Relaxed structures: BaCaTi2O6

In BaCaTi2O6, every Ti atom was replaced by Zr, Nb, Sn or Hf. Each began in the structure of BaCaTi2O6, and the atoms and the lattice relaxed within its symmetry.

BaCaZr2O6 (P4/mmm), unstable to distortion according to a learned potential, relaxed in r2SCAN (VASP):
{"group": "P4/mmm", "cell": {"a": 5.887, "c": 4.157}, "sites": [["Ba", "1b", 0, 0, 0.5], ["Ca", "1d", 0.5, 0.5, 0.5], ["O", "2e", 0, 0.5, 0.5], ["O", "4j", 0.2543, 0.2543, 0], ["Zr", "2f", 0, 0.5, 0]]}

BaCaNb2O6 (P4/mmm), unstable to distortion according to a learned potential, relaxed in r2SCAN (VASP):
{"group": "P4/mmm", "cell": {"a": 5.734, "c": 4.035}, "sites": [["Ba", "1b", 0, 0, 0.5], ["Ca", "1d", 0.5, 0.5, 0.5], ["Nb", "2f", 0, 0.5, 0], ["O", "2e", 0, 0.5, 0.5], ["O", "4j", 0.2558, 0.2558, 0]]}

BaCaNb2O6 (P4/mmm), unstable to distortion according to a learned potential, relaxed in PBEsol (VASP):
{"group": "P4/mmm", "cell": {"a": 5.701, "c": 4.014}, "sites": [["Ba", "1b", 0, 0, 0.5], ["Ca", "1d", 0.5, 0.5, 0.5], ["Nb", "2f", 0, 0.5, 0], ["O", "2e", 0, 0.5, 0.5], ["O", "4j", 0.2554, 0.2554, 0]]}

BaCaSn2O6 (P4/mmm), unstable to distortion according to a learned potential, relaxed in r2SCAN (VASP):
{"group": "P4/mmm", "cell": {"a": 5.774, "c": 4.07}, "sites": [["Ba", "1b", 0, 0, 0.5], ["Ca", "1d", 0.5, 0.5, 0.5], ["O", "2e", 0, 0.5, 0.5], ["O", "4j", 0.2571, 0.2571, 0], ["Sn", "2f", 0, 0.5, 0]]}

BaCaSn2O6 (P4/mmm), unstable to distortion according to a learned potential, relaxed in PBEsol (VASP):
{"group": "P4/mmm", "cell": {"a": 5.766, "c": 4.065}, "sites": [["Ba", "1b", 0, 0, 0.5], ["Ca", "1d", 0.5, 0.5, 0.5], ["O", "2e", 0, 0.5, 0.5], ["O", "4j", 0.2571, 0.2571, 0], ["Sn", "2f", 0, 0.5, 0]]}

BaCaHf2O6 (P4/mmm), unstable to distortion according to a learned potential, relaxed in r2SCAN (VASP):
{"group": "P4/mmm", "cell": {"a": 5.824, "c": 4.112}, "sites": [["Ba", "1b", 0, 0, 0.5], ["Ca", "1d", 0.5, 0.5, 0.5], ["Hf", "2f", 0, 0.5, 0], ["O", "2e", 0, 0.5, 0.5], ["O", "4j", 0.2545, 0.2545, 0]]}

BaCaZr2O6 (P4/mmm), held on the lattice of BaCaTi2O6, relaxed in r2SCAN (VASP):
{"group": "P4/mmm", "cell": {"a": 5.564, "c": 3.919}, "sites": [["Ba", "1b", 0, 0, 0.5], ["Ca", "1d", 0.5, 0.5, 0.5], ["O", "2e", 0, 0.5, 0.5], ["O", "4j", 0.258, 0.258, 0], ["Zr", "2f", 0, 0.5, 0]]}

BaCaZr2O6 (P4/mmm), held on the lattice of BaCaTi2O6, relaxed in PBEsol (VASP):
{"group": "P4/mmm", "cell": {"a": 5.535, "c": 3.901}, "sites": [["Ba", "1b", 0, 0, 0.5], ["Ca", "1d", 0.5, 0.5, 0.5], ["O", "2e", 0, 0.5, 0.5], ["O", "4j", 0.2578, 0.2578, 0], ["Zr", "2f", 0, 0.5, 0]]}
